Relaxed structures: Ti2V3Mo2

In Ti2V3Mo2, a fraction x of the Ti atoms was replaced by Hf. Every composition used one cell of 14 atoms with 4 of these sites, and the atoms and the lattice relaxed.

Ti2V3Mo2 (C2/m), relaxed in r2SCAN (our DFT code):
{"group": "C2/m", "cell": {"a": 7.543, "b": 4.364, "c": 6.768, "beta": 111.78}, "sites": [["Mo", "4i", 0.1444, 0, 0.433], ["Ti", "4i", 0.0758, 0.5, 0.7277], ["V", "2a", 0, 0, 0], ["V", "4i", 0.2098, 0.5, 0.1288]]}

Ti2V3Mo2 (C2/m), relaxed in PBEsol (VASP):
{"group": "C2/m", "cell": {"a": 7.512, "b": 4.339, "c": 6.678, "beta": 112.0}, "sites": [["Mo", "4i", 0.1443, 0, 0.4321], ["Ti", "4i", 0.0756, 0.5, 0.7279], ["V", "2a", 0, 0, 0], ["V", "4i", 0.2109, 0.5, 0.1319]]}

HfTi3V6Mo4 (Cm), relaxed in PBEsol (VASP):
{"group": "Cm", "cell": {"a": 12.75, "b": 4.363, "c": 7.572, "beta": 101.4}, "sites": [["Hf", "2a", 0.3651, 0.5, 0.2885], ["Mo", "2a", 0.2145, 0, 0.0685], ["Mo", "2a", 0.215, 0.5, 0.5742], ["Mo", "2a", 0.2817, 0, 0.4319], ["Mo", "2a", 0.2821, 0.5, 0.9241], ["Ti", "2a", 0.1335, 0.5, 0.21], ["Ti", "2a", 0.1347, 0, 0.7125], ["Ti", "2a", 0.3618, 0, 0.7882], ["V", "2a", 0.0003, 0, 0.9972], ["V", "2a", 0.0019, 0.5, 0.5034], ["V", "2a", 0.0643, 0.5, 0.854], ["V", "2a", 0.0742, 0, 0.3586], ["V", "2a", 0.4352, 0.5, 0.6534], ["V", "2a", 0.4355, 0, 0.1354]]}

HfTi3V6Mo4 (Cm), relaxed in HSE06 (our DFT code):
{"group": "Cm", "cell": {"a": 12.98, "b": 4.366, "c": 7.551, "beta": 100.66}, "sites": [["Hf", "2a", 0.3683, 0.5, 0.2901], ["Mo", "2a", 0.2153, 0, 0.0669], ["Mo", "2a", 0.2158, 0.5, 0.5745], ["Mo", "2a", 0.2791, 0, 0.4304], ["Mo", "2a", 0.2799, 0.5, 0.9252], ["Ti", "2a", 0.133, 0, 0.7142], ["Ti", "2a", 0.134, 0.5, 0.2133], ["Ti", "2a", 0.3579, 0, 0.785], ["V", "2a", 0.0053, 0.5, 0.502], ["V", "2a", 0.0566, 0.5, 0.8572], ["V", "2a", 0.0768, 0, 0.3599], ["V", "2a", 0.4395, 0.5, 0.6597], ["V", "2a", 0.44, 0, 0.1254], ["V", "2a", 0.4985, 0.5, 0.9962]]}

HfTiV3Mo2 (C2/m), relaxed in PBEsol (VASP):
{"group": "C2/m", "cell": {"a": 12.861, "b": 4.397, "c": 7.623, "beta": 101.72}, "sites": [["Hf", "4i", 0.1333, 0, 0.7105], ["Mo", "4i", 0.2167, 0, 0.0727], ["Mo", "4i", 0.2169, 0.5, 0.5699], ["Ti", "4i", 0.136, 0.5, 0.2085], ["V", "2a", 0, 0, 0], ["V", "2d", 0, 0.5, 0.5], ["V", "4i", 0.0624, 0.5, 0.8614], ["V", "4i", 0.0735, 0, 0.3475]]}

HfTiV3Mo2 (C2/m), relaxed in HSE12s (our DFT code) (doubtful: this method may have relaxed the cell to another structure than the given one):
{"group": "C2/m", "cell": {"a": 12.74, "b": 4.326, "c": 7.97, "beta": 98.2}, "sites": [["Hf", "4i", 0.1281, 0, 0.7183], ["Mo", "4i", 0.2188, 0.5, 0.5661], ["Mo", "4i", 0.2195, 0, 0.0671], ["Ti", "4i", 0.1362, 0.5, 0.212], ["V", "2a", 0, 0, 0], ["V", "2d", 0, 0.5, 0.5], ["V", "4i", 0.0621, 0.5, 0.8869], ["V", "4i", 0.081, 0, 0.3633]]}

HfTiV3Mo2 (C2/m), relaxed in HSE06 (our DFT code):
{"group": "C2/m", "cell": {"a": 13.284, "b": 4.339, "c": 7.623, "beta": 101.25}, "sites": [["Hf", "4i", 0.1328, 0, 0.7094], ["Mo", "4i", 0.2179, 0, 0.0713], ["Mo", "4i", 0.2188, 0.5, 0.5683], ["Ti", "4i", 0.1382, 0.5, 0.2105], ["V", "2a", 0, 0, 0], ["V", "2d", 0, 0.5, 0.5], ["V", "4i", 0.0539, 0.5, 0.8665], ["V", "4i", 0.0682, 0, 0.3429]]}

Hf3TiV6Mo4 (Cm), relaxed in PBEsol (VASP):
{"group": "Cm", "cell": {"a": 12.969, "b": 4.417, "c": 7.671, "beta": 101.37}, "sites": [["Hf", "2a", 0.1308, 0, 0.7092], ["Hf", "2a", 0.3641, 0.5, 0.2867], ["Hf", "2a", 0.3659, 0, 0.7902], ["Mo", "2a", 0.2152, 0, 0.0748], ["Mo", "2a", 0.2153, 0.5, 0.5671], ["Mo", "2a", 0.2808, 0, 0.4252], ["Mo", "2a", 0.2808, 0.5, 0.9296], ["Ti", "2a", 0.1349, 0.5, 0.2113], ["V", "2a", 0.003, 0, 0.0049], ["V", "2a", 0.0706, 0, 0.347], ["V", "2a", 0.072, 0.5, 0.8686], ["V", "2a", 0.4268, 0.5, 0.6411], ["V", "2a", 0.44, 0, 0.1481], ["V", "2a", 0.4997, 0, 0.4963]]}

Hf3TiV6Mo4 (Cm), relaxed in HSE06 (our DFT code):
{"group": "Cm", "cell": {"a": 13.31, "b": 4.352, "c": 7.744, "beta": 100.41}, "sites": [["Hf", "2a", 0.1286, 0, 0.7068], ["Hf", "2a", 0.3643, 0.5, 0.2843], ["Hf", "2a", 0.3652, 0, 0.7903], ["Mo", "2a", 0.2164, 0, 0.0715], ["Mo", "2a", 0.2181, 0.5, 0.5636], ["Mo", "2a", 0.2783, 0.5, 0.934], ["Mo", "2a", 0.2789, 0, 0.4282], ["Ti", "2a", 0.1384, 0.5, 0.2148], ["V", "2a", 0.0059, 0, 0.0066], ["V", "2a", 0.0647, 0, 0.3415], ["V", "2a", 0.0669, 0.5, 0.8794], ["V", "2a", 0.4272, 0.5, 0.6375], ["V", "2a", 0.4503, 0, 0.1435], ["V", "2a", 0.497, 0, 0.498]]}

Hf2V3Mo2 (C2/m), relaxed in r2SCAN (our DFT code):
{"group": "C2/m", "cell": {"a": 7.728, "b": 4.466, "c": 7.02, "beta": 111.51}, "sites": [["Hf", "4i", 0.0773, 0.5, 0.7324], ["Mo", "4i", 0.1458, 0, 0.4367], ["V", "2a", 0, 0, 0], ["V", "4i", 0.2116, 0.5, 0.1343]]}

Hf2V3Mo2 (C2/m), relaxed in PBEsol (VASP):
{"group": "C2/m", "cell": {"a": 7.696, "b": 4.445, "c": 6.909, "beta": 111.73}, "sites": [["Hf", "4i", 0.0772, 0.5, 0.7333], ["Mo", "4i", 0.1455, 0, 0.4351], ["V", "2a", 0, 0, 0], ["V", "4i", 0.2137, 0.5, 0.1393]]}
